Ti2CuAl (P3m1)

The starting structure is that of Ti (P6_3/mmc), with 1/4 of the Ti replaced by Cu and 1/4 of the Ti replaced by Al in one ordered arrangement.

Structure relaxed by PBE in the program Quantum ESPRESSO. Relaxed separately: the machine-learned potential SevenNet-0.

Computing times, on virtual CPUs of a shared server
Method | k-points | One run
PBE (Quantum ESPRESSO) | 14×14×4 | 2.1 min on 2 CPUs
r2SCAN (VASP) | 14×14×4 | not given
SevenNet-0 | n/a | under 1 s on 1 CPU
One run is the wall time to compute the 4-atom cell from scratch, at fixed geometry with those k-points, plus any analysis of its bands, orbitals and charges, which differs between methods.

The plasma energy is the unscreened one, from the bands' slopes on the Fermi surface, which was sampled on a fine grid of its own, and not on the k-mesh. It is not the plasmon's energy, which is shifted by transitions between bands. Among metals that have been measured, Drude fits to optical data mostly come within 10% of such values for simple and noble metals. They are up to about 40% lower for transition metals and their compounds, and lower still for strongly correlated ones. The mean over directions is a root mean square, and can be far from the value in any one direction: here the values in the basal plane and along c differ by a factor of up to 2.2. The product ρλ of resistivity and mean free path follows from the Fermi surface alone, which was sampled on a fine grid of its own, and not on the k-mesh. It assumes one mean free path λ for all electrons, and gives neither ρ nor λ by itself. The smaller it is, the less resistivity a thin film's or wire's surfaces add. As a guide to real films it is rough: among metals that have been measured, fits to resistivity against thickness match it for some, and are larger for most, at times tenfold. The mean over directions is a harmonic one, and can be far from the value in any one direction: here the values in the basal plane and along c differ by a factor of up to 3.6.

Formation energy (eV/atom): PBE gives −0.103, SevenNet-0 gives −0.147
Volume per atom (Å³): PBE gives 15.66, SevenNet-0 gives 15.82
Drude plasma energy (mean over directions), in eV: PBE gives 2.75
Resistivity times mean free path, ρλ (mean over directions), in 10⁻¹⁶ Ω m²: PBE gives 19.2

It has no band gap in PBE, and the states at the Fermi level are mainly Ti d.

At 0 K, SevenNet-0 finds no imaginary vibration in a supercell of 64 atoms.

The crystal is trigonal, P3m1 (No. 156), with a = 2.870 Å, c = 8.780 Å. Its sites are Al 1b (1/3, 2/3, 0.139); Ti 1b (1/3, 2/3, 0.618), 1c (2/3, 1/3, 0.876); Cu 1c (2/3, 1/3, 0.367).